Relaxed structures: As2SSe2

Biaxial strain was applied to As2SSe2 in the (0001) plane. Positive strain is tensile. Indices refer to the conventional cell of the ordered crystal (R-3m). The atoms and the rest of the lattice relaxed, so that the only stress is the imposed one.

As2SSe2 (R-3m), relaxed in rev-vdW-DF2 (Quantum ESPRESSO):
{"group": "R-3m", "cell": {"a": 3.752, "c": 27.473}, "sites": [["As", "6c", 0, 0, 0.3932], ["S", "3a", 0, 0, 0], ["Se", "6c", 0, 0, 0.2191]]}

As2SSe2 (R-3m), relaxed in LDA (SIESTA):
{"group": "R-3m", "cell": {"a": 3.72, "c": 26.272}, "sites": [["As", "6c", 0, 0, 0.3943], ["S", "3a", 0, 0, 0], ["Se", "6c", 0, 0, 0.2153]]}

As2SSe2 (R-3m), -0.75% biaxial strain in the (0001) plane, relaxed in rev-vdW-DF2 (Quantum ESPRESSO):
{"group": "R-3m", "cell": {"a": 3.723, "c": 27.689}, "sites": [["As", "6c", 0, 0, 0.3931], ["S", "3a", 0, 0, 0], ["Se", "6c", 0, 0, 0.2193]]}

As2SSe2 (R-3m), -0.75% biaxial strain in the (0001) plane, relaxed in r2SCAN+D3(BJ) (VASP):
{"group": "R-3m", "cell": {"a": 3.682, "c": 27.823}, "sites": [["As", "6c", 0, 0, 0.3923], ["S", "3a", 0, 0, 0], ["Se", "6c", 0, 0, 0.2211]]}

As2SSe2 (R-3m), -0.75% biaxial strain in the (0001) plane, relaxed in LDA (SIESTA):
{"group": "R-3m", "cell": {"a": 3.692, "c": 26.477}, "sites": [["As", "6c", 0, 0, 0.3943], ["S", "3a", 0, 0, 0], ["Se", "6c", 0, 0, 0.2154]]}

As2SSe2 (R-3m), -1.5% biaxial strain in the (0001) plane, relaxed in rev-vdW-DF2 (Quantum ESPRESSO):
{"group": "R-3m", "cell": {"a": 3.695, "c": 27.896}, "sites": [["As", "6c", 0, 0, 0.393], ["S", "3a", 0, 0, 0], ["Se", "6c", 0, 0, 0.2195]]}

As2SSe2 (R-3m), -1.5% biaxial strain in the (0001) plane, relaxed in LDA (SIESTA):
{"group": "R-3m", "cell": {"a": 3.664, "c": 26.692}, "sites": [["As", "6c", 0, 0, 0.3941], ["S", "3a", 0, 0, 0], ["Se", "6c", 0, 0, 0.2156]]}

As2SSe2 (R-3m), -2.25% biaxial strain in the (0001) plane, relaxed in rev-vdW-DF2 (Quantum ESPRESSO):
{"group": "R-3m", "cell": {"a": 3.667, "c": 28.104}, "sites": [["As", "6c", 0, 0, 0.3929], ["S", "3a", 0, 0, 0], ["Se", "6c", 0, 0, 0.2196]]}

As2SSe2 (R-3m), -2.25% biaxial strain in the (0001) plane, relaxed in r2SCAN+D3(BJ) (VASP):
{"group": "R-3m", "cell": {"a": 3.626, "c": 28.169}, "sites": [["As", "6c", 0, 0, 0.3922], ["S", "3a", 0, 0, 0], ["Se", "6c", 0, 0, 0.2212]]}

As2SSe2 (R-3m), -2.25% biaxial strain in the (0001) plane, relaxed in LDA (SIESTA):
{"group": "R-3m", "cell": {"a": 3.636, "c": 26.916}, "sites": [["As", "6c", 0, 0, 0.394], ["S", "3a", 0, 0, 0], ["Se", "6c", 0, 0, 0.2158]]}

As2SSe2 (R-3m), -2.25% biaxial strain in the (0001) plane, other dimensions held, relaxed in rev-vdW-DF2 (Quantum ESPRESSO):
{"group": "R-3m", "cell": {"a": 3.667, "c": 27.477}, "sites": [["As", "6c", 0, 0, 0.3938], ["S", "3a", 0, 0, 0], ["Se", "6c", 0, 0, 0.2177]]}

As2SSe2 (R-3m), -2.25% biaxial strain in the (0001) plane, other dimensions held, relaxed in r2SCAN+D3(BJ) (VASP):
{"group": "R-3m", "cell": {"a": 3.626, "c": 27.643}, "sites": [["As", "6c", 0, 0, 0.3929], ["S", "3a", 0, 0, 0], ["Se", "6c", 0, 0, 0.2196]]}

As2SSe2 (R-3m), -2.25% biaxial strain in the (0001) plane, other dimensions held, relaxed in LDA (SIESTA):
{"group": "R-3m", "cell": {"a": 3.636, "c": 26.273}, "sites": [["As", "6c", 0, 0, 0.3947], ["S", "3a", 0, 0, 0], ["Se", "6c", 0, 0, 0.214]]}
